Relaxed structures: YCoSn

In YCoSn, one Co atom in 8 was replaced by Al or Pt. All runs used one cell of 24 atoms, in which the atoms and the lattice relaxed.

Al substituting for Co in YCoSn (Pnma), 1 in 8, relaxed in r2SCAN:
24
Lattice="0.0136 4.471 7.6631 0.0136 -4.471 7.6631 7.1325 -4.471 0.0138" pbc="T T T"
Sn 4.946 -3.353 0.72
Y 3.432 -1.15 2.28
Co 5.799 -3.353 3.21
Co 1.418 -1.128 4.489
Sn 5.795 -5.518 4.584
Sn 5.795 -1.189 4.584
Y 3.613 -3.353 5.275
Y 0.133 -3.353 6.154
Y 0.165 1.118 6.169
Co 4.986 -5.626 7.05
Sn 2.235 -1.153 6.994
Co 4.986 -1.08 7.05
Sn 4.827 -3.353 8.186
Co 2.112 -3.353 8.321
Co 2.265 1.118 8.263
Y 7.082 -5.678 9.196
Y 7.082 -1.029 9.196
Y 3.446 -1.085 9.943
Al 5.66 -3.353 10.792
Sn 1.356 1.118 10.769
Sn 1.447 -3.353 10.876
Co 1.431 -1.108 12.152
Y 3.656 -3.353 13.168
Sn 2.248 -1.083 14.658

Al substituting for Co in YCoSn (Pnma), 1 in 8, relaxed in PBEsol:
24
Lattice="0.0084 4.4156 7.6417 0.0084 -4.4156 7.6417 7.0269 -4.4156 0.0092" pbc="T T T"
Sn 4.823 -3.312 0.674
Y 3.376 -1.141 2.303
Co 5.633 -3.312 3.142
Sn 5.753 -5.441 4.534
Sn 5.753 -1.182 4.534
Co 1.446 -1.121 4.516
Y 3.575 -3.312 5.237
Y 0.132 -3.312 6.154
Y 0.16 1.104 6.193
Co 4.978 -5.548 6.982
Sn 2.242 -1.142 7.003
Co 4.978 -1.075 6.982
Sn 4.704 -3.312 8.142
Co 2.026 -3.312 8.345
Co 2.143 1.104 8.28
Y 6.967 -5.598 9.136
Y 6.967 -1.025 9.136
Y 3.384 -1.067 9.944
Al 5.521 -3.312 10.732
Sn 1.302 1.104 10.767
Sn 1.371 -3.312 10.871
Co 1.455 -1.087 12.158
Y 3.587 -3.312 13.104
Sn 2.25 -1.066 14.645

Pt substituting for Co in YCoSn (Pnma), 1 in 8, spin-polarized, relaxed in r2SCAN:
24
Lattice="0.0146 4.5835 7.5866 0.0146 -4.5835 7.5866 7.3468 -4.5835 0.0156" pbc="T T T"
Sn 5.219 -3.438 0.784
Y 3.597 -1.092 2.206
Co 6.2 -3.438 3.295
Co 1.199 -1.133 4.317
Sn 5.83 -5.667 4.604
Sn 5.83 -1.209 4.604
Y 3.805 -3.438 5.39
Y 0.139 -3.438 5.974
Y 0.18 1.146 5.96
Sn 2.153 -1.14 6.85
Co 4.848 -5.753 7.086
Co 4.848 -1.122 7.086
Co 2.503 -3.438 8.074
Co 2.536 1.146 8.137
Sn 5.22 -3.438 8.24
Y 7.214 -5.734 9.216
Y 7.214 -1.141 9.216
Y 3.612 -1.2 9.793
Sn 1.555 -3.438 10.61
Sn 1.572 1.146 10.623
Pt 6.007 -3.438 10.851
Co 1.213 -1.159 11.904
Y 3.853 -3.438 13.009
Sn 2.168 -1.151 14.436

Pt substituting for Co in YCoSn (Pnma), 1 in 8, spin-polarized, relaxed in PBEsol (doubtful):
24
Lattice="0.024 4.5177 7.3799 0.024 -4.5177 7.3799 7.1324 -4.5177 0.0246" pbc="T T T"
Sn 5 -3.388 0.804
Y 3.459 -1.084 2.225
Co 5.981 -3.388 3.226
Co 1.233 -1.119 4.189
Sn 5.745 -5.574 4.529
Sn 5.745 -1.202 4.529
Y 3.676 -3.388 5.142
Y 0.154 -3.388 5.878
Y 0.226 1.129 5.91
Sn 2.161 -1.142 6.645
Co 4.76 -5.686 6.919
Co 4.76 -1.091 6.919
Co 2.381 -3.388 7.863
Co 2.424 1.129 7.868
Sn 4.99 -3.388 7.988
Y 7.02 -5.658 8.894
Y 7.02 -1.118 8.894
Y 3.483 -1.175 9.605
Sn 1.468 -3.388 10.322
Sn 1.492 1.129 10.309
Pt 5.814 -3.388 10.548
Co 1.257 -1.14 11.569
Y 3.733 -3.388 12.612
Sn 2.184 -1.117 14.025
